Relaxed structures: Fe3Co

Films of Fe3Co with (010) faces were cut to different thicknesses. Each has the bulk's composition, and bare surfaces. Indices refer to the conventional cell of the ordered crystal (Cmmm). On the cubic axes of the simpler crystal in which Fe and Co aren't told apart, (010) is of the type {110}. The in-plane lattice was held at the bulk's, and all atoms relaxed.

Fe3Co (Cmmm), spin-polarized, relaxed in PBE:
{"group": "Cmmm", "cell": {"a": 2.839, "b": 4.031, "c": 8.057}, "sites": [["Co", "2d", 0, 0, 0.5], ["Fe", "2a", 0, 0, 0], ["Fe", "4l", 0, 0.5, 0.2519]]}

The (010) surface of Fe3Co (Cmmm), 4.0 Å film, spin-polarized, relaxed in PBE:
8
Lattice="8.0568 0 0 0 2.8394 0 0 0 15.0157" pbc="T T F"
Fe 2.039 0 6.518
Fe 6.018 0 6.518
Fe 0 1.42 6.547
Co 4.028 1.42 6.585
Co 4.028 0 8.43
Fe 0 0 8.469
Fe 2.039 1.42 8.497
Fe 6.018 1.42 8.497

The (010) surface of Fe3Co (Cmmm), 8.1 Å film, spin-polarized, relaxed in PBE:
16
Lattice="8.0568 0 0 0 2.8394 0 0 0 19.0471" pbc="T T F"
Fe 2.04 0 6.483
Fe 6.016 0 6.483
Fe 0 1.42 6.523
Co 4.028 1.42 6.612
Fe 0 0 8.5
Co 4.028 0 8.514
Fe 2.025 1.42 8.505
Fe 6.032 1.42 8.505
Fe 2.025 0 10.542
Fe 6.032 0 10.542
Fe 0 1.42 10.547
Co 4.028 1.42 10.534
Co 4.028 0 12.435
Fe 0 0 12.524
Fe 2.04 1.42 12.564
Fe 6.016 1.42 12.564
